Relaxed structures: TiPdGe

Films of TiPdGe with (11-20) faces were cut to different thicknesses. Each has the bulk's composition, and bare surfaces. Indices refer to the conventional cell of the ordered crystal (P63mc). The in-plane lattice was held at the bulk's, and all atoms relaxed.

The (11-20) surface of TiPdGe (P63mc), 4.2 Å film, relaxed in r2SCAN (VASP):
12
Lattice="6.3118 0 0 0 7.2571 0 0 0 15.0919" pbc="T T F"
Pd 4.814 1.444 6.336
Ge 1.658 1.541 6.299
Ge 4.814 5.716 6.299
Pd 1.658 5.813 6.336
Ti 0.08 3.629 7.209
Ti 3.236 3.629 7.209
Ti 0.08 0 7.883
Ti 3.236 0 7.883
Ge 4.814 2.087 8.793
Pd 1.658 2.185 8.756
Pd 4.814 5.072 8.756
Ge 1.658 5.17 8.793

The (11-20) surface of TiPdGe (P63mc), 4.2 Å film, relaxed in PBEsol (Quantum ESPRESSO):
12
Lattice="6.1569 0 0 0 7.2457 0 0 0 15.0919" pbc="T T F"
Pd 4.696 1.425 6.35
Ge 1.618 1.489 6.302
Pd 1.617 5.82 6.35
Ge 4.696 5.757 6.302
Ti 0.078 3.623 7.128
Ti 3.157 3.623 7.128
Ti 0.078 0 7.964
Ti 3.157 0 7.964
Pd 1.617 2.197 8.742
Pd 4.696 5.048 8.742
Ge 4.696 2.134 8.79
Ge 1.618 5.112 8.79

The (11-20) surface of TiPdGe (P63mc), 6.3 Å film, relaxed in r2SCAN (VASP):
18
Lattice="6.3118 0 0 0 7.2571 0 0 0 17.1839" pbc="T T F"
Ge 1.377 1.542 6.142
Ge 4.533 5.715 6.142
Pd 5.207 0.845 6.543
Pd 2.051 6.412 6.543
Ti 6.205 3.568 6.84
Ti 3.049 3.689 6.84
Ti 0.195 0.262 8.592
Pd 1.958 2.151 8.592
Ge 4.549 2.292 8.592
Ge 1.393 4.965 8.592
Pd 5.114 5.106 8.592
Ti 3.351 6.995 8.592
Ti 6.205 3.568 10.344
Ti 3.049 3.689 10.344
Pd 5.207 0.845 10.641
Pd 2.051 6.412 10.641
Ge 1.377 1.542 11.042
Ge 4.533 5.715 11.042

The (11-20) surface of TiPdGe (P63mc), 6.3 Å film, relaxed in PBEsol (Quantum ESPRESSO):
18
Lattice="6.1569 0 0 0 7.2457 0 0 0 17.1839" pbc="T T F"
Ge 1.417 1.395 6.244
Ge 4.496 5.851 6.244
Pd 4.98 1.057 6.496
Pd 1.901 6.189 6.496
Ti 6.15 3.591 6.759
Ti 3.072 3.654 6.759
Ti 0.019 0.115 8.592
Pd 1.891 2.252 8.592
Ge 4.485 2.35 8.592
Ge 1.407 4.896 8.592
Pd 4.969 4.993 8.592
Ti 3.097 7.131 8.592
Ti 6.15 3.591 10.425
Ti 3.072 3.654 10.425
Pd 4.98 1.057 10.688
Pd 1.901 6.189 10.688
Ge 1.417 1.395 10.94
Ge 4.496 5.851 10.94

The (11-20) surface of TiPdGe (P63mc), 8.4 Å film, relaxed in PBEsol (Quantum ESPRESSO):
24
Lattice="6.1569 0 0 0 7.2457 0 0 0 19.2758" pbc="T T F"
Ge 1.432 1.439 6.369
Ge 4.511 5.807 6.369
Pd 5.048 1.01 6.487
Pd 1.969 6.236 6.487
Ti 3 3.622 6.684
Ti 6.078 3.623 6.684
Ti 0.029 0.006 8.518
Ge 4.463 2.404 8.491
Ge 1.385 4.841 8.491
Ti 3.108 7.24 8.518
Pd 1.889 2.386 8.706
Pd 4.967 4.86 8.706
Pd 4.967 1.237 10.569
Pd 1.889 6.009 10.569
Ge 1.385 1.219 10.785
Ti 0.029 3.629 10.758
Ti 3.108 3.617 10.758
Ge 4.463 6.027 10.785
Ti 3 0 12.592
Ti 6.078 0 12.592
Pd 1.969 2.613 12.789
Pd 5.048 4.633 12.789
Ge 4.511 2.184 12.907
Ge 1.432 5.062 12.907
